Relaxed structures: SrPbZr2O6

Biaxial strain was applied to SrPbZr2O6 in the (010) plane. Positive strain is tensile. Indices refer to the conventional cell of the ordered crystal (Pmm2). On the tetragonal axes of the simpler crystal in which Sr and Pb aren't told apart, (010) is of the type {100}. The atoms and the rest of the lattice relaxed, so that the only stress is the imposed one.

SrPbZr2O6 (Pmm2), -1.6% biaxial strain in the (010) plane, relaxed in PBE (GPAW):
{"group": "Pmm2", "cell": {"a": 4.08, "b": 8.419, "c": 4.196}, "sites": [["O", "1c", 0.5, 0, 0.5145], ["O", "1d", 0.5, 0.5, 0.4784], ["O", "2g", 0, 0.2469, 0.5106], ["O", "2h", 0.5, 0.2715, 0.9718], ["Pb", "1a", 0, 0, 0.8564], ["Sr", "1b", 0, 0.5, 0.9164], ["Zr", "2h", 0.5, 0.2537, 0.4445]]}

SrPbZr2O6 (Pmm2), -0.8% biaxial strain in the (010) plane, relaxed in PBE (GPAW):
{"group": "Pmm2", "cell": {"a": 4.113, "b": 8.373, "c": 4.23}, "sites": [["O", "1c", 0.5, 0, 0.5173], ["O", "1d", 0.5, 0.5, 0.4836], ["O", "2g", 0, 0.2477, 0.509], ["O", "2h", 0.5, 0.2703, 0.974], ["Pb", "1a", 0, 0, 0.8538], ["Sr", "1b", 0, 0.5, 0.9122], ["Zr", "2h", 0.5, 0.2535, 0.4433]]}

SrPbZr2O6 (Pmm2), +0.8% biaxial strain in the (010) plane, relaxed in PBE (GPAW):
{"group": "Pmm2", "cell": {"a": 4.18, "b": 8.285, "c": 4.298}, "sites": [["O", "1c", 0.5, 0, 0.5231], ["O", "1d", 0.5, 0.5, 0.4948], ["O", "2g", 0, 0.2484, 0.5064], ["O", "2h", 0.5, 0.2689, 0.9793], ["Pb", "1a", 0, 0, 0.8476], ["Sr", "1b", 0, 0.5, 0.9028], ["Zr", "2h", 0.5, 0.2532, 0.44]]}

SrPbZr2O6 (Pmm2), +1.6% biaxial strain in the (010) plane, relaxed in PBE (GPAW):
{"group": "Pmm2", "cell": {"a": 4.213, "b": 8.242, "c": 4.332}, "sites": [["O", "1c", 0.5, 0, 0.526], ["O", "1d", 0.5, 0.5, 0.5004], ["O", "2g", 0, 0.2485, 0.5053], ["O", "2h", 0.5, 0.2686, 0.9824], ["Pb", "1a", 0, 0, 0.844], ["Sr", "1b", 0, 0.5, 0.8979], ["Zr", "2h", 0.5, 0.2531, 0.4379]]}

SrPbZr2O6 (Pmm2), +1.6% biaxial strain in the (010) plane, other dimensions held, relaxed in PBE (GPAW):
{"group": "Pmm2", "cell": {"a": 4.213, "b": 8.328, "c": 4.332}, "sites": [["O", "1c", 0.5, 0, 0.5227], ["O", "1d", 0.5, 0.5, 0.4984], ["O", "2g", 0, 0.2486, 0.5072], ["O", "2h", 0.5, 0.2695, 0.9837], ["Pb", "1a", 0, 0, 0.84], ["Sr", "1b", 0, 0.5, 0.8982], ["Zr", "2h", 0.5, 0.2537, 0.4393]]}
